Relaxed structures: Na6PbO5

Films of Na6PbO5 with (100) faces were cut to different thicknesses. Each has the bulk's composition, and bare surfaces. The in-plane lattice was held at the bulk's, and all atoms relaxed.

Na6PbO5 (I4mm), relaxed in PBE (GPAW):
{"group": "I4mm", "cell": {"a": 7.812, "c": 5.626}, "sites": [["Na", "4b", 0, 0.5, 0.3036], ["Na", "8c", 0.1982, 0.1982, 0.4045], ["O", "2a", 0, 0, 0.5831], ["O", "8d", 0, 0.2721, 0.0649], ["Pb", "2a", 0, 0, 0.9621]]}

The (100) surface of Na6PbO5 (I4mm), 3.9 Å film, relaxed in PBE (GPAW):
12
Lattice="7.8119 0 0 0 5.6262 0 0 0 16.56" pbc="T T F"
O 0 5.477 6.654
Na 2.12 0.38 6.754
Na 5.692 0.38 6.754
Na 0 1.361 8.28
O 2.038 2.265 8.28
O 5.774 2.265 8.28
Pb 3.906 3.176 8.28
Na 0 3.947 8.28
O 3.906 5.288 8.28
Na 2.12 0.38 9.806
Na 5.692 0.38 9.806
O 0 5.477 9.906

The (100) surface of Na6PbO5 (I4mm), 7.8 Å film, relaxed in PBE (GPAW):
24
Lattice="7.8119 0 0 0 5.6262 0 0 0 20.466" pbc="T T F"
O 0 5.599 6.414
Na 2.146 0.385 6.689
Na 5.666 0.385 6.689
Na 0 3.475 6.912
O 1.957 2.363 8.018
O 5.855 2.363 8.018
O 3.906 5.252 8.202
Na 0 1.093 8.299
Pb 3.906 3.14 8.37
Na 2.442 0.676 9.859
Na 5.37 0.676 9.859
O 0 5.369 10.057
O 3.906 2.556 10.409
Na 1.464 3.489 10.607
Na 6.348 3.489 10.607
Pb 0 0.327 12.096
Na 3.906 3.906 12.167
O 0 2.439 12.264
O 1.949 5.176 12.448
O 5.863 5.176 12.448
Na 3.906 0.662 13.554
Na 1.76 3.198 13.777
Na 6.052 3.198 13.777
O 3.906 2.786 14.052

The (100) surface of Na6PbO5 (I4mm), 11.7 Å film, relaxed in PBE (GPAW):
36
Lattice="7.8119 0 0 0 5.6262 0 0 0 24.372" pbc="T T F"
O 0 5.55 6.419
Na 2.147 0.331 6.65
Na 5.665 0.331 6.65
Na 0 3.422 6.896
O 1.973 2.299 7.991
O 5.839 2.299 7.991
O 3.906 5.183 8.147
Na 0 1.052 8.304
Pb 3.906 3.081 8.362
Na 2.35 0.567 9.785
Na 5.462 0.567 9.785
O 0 5.359 10.101
O 3.906 2.554 10.426
Na 1.456 3.506 10.604
Na 6.356 3.506 10.604
Pb 0 0.335 12.186
Na 3.906 1.198 12.186
O 0 2.476 12.186
Na 3.906 4.006 12.186
O 2.148 5.36 12.186
O 5.663 5.36 12.186
Na 1.456 3.506 13.768
Na 6.356 3.506 13.768
O 3.906 2.554 13.946
O 0 5.359 14.271
Na 2.35 0.567 14.587
Na 5.462 0.567 14.587
Pb 3.906 3.081 16.01
Na 0 1.052 16.068
O 3.906 5.183 16.225
O 1.973 2.299 16.381
O 5.839 2.299 16.381
Na 0 3.422 17.476
Na 2.147 0.331 17.722
Na 5.665 0.331 17.722
O 0 5.55 17.953
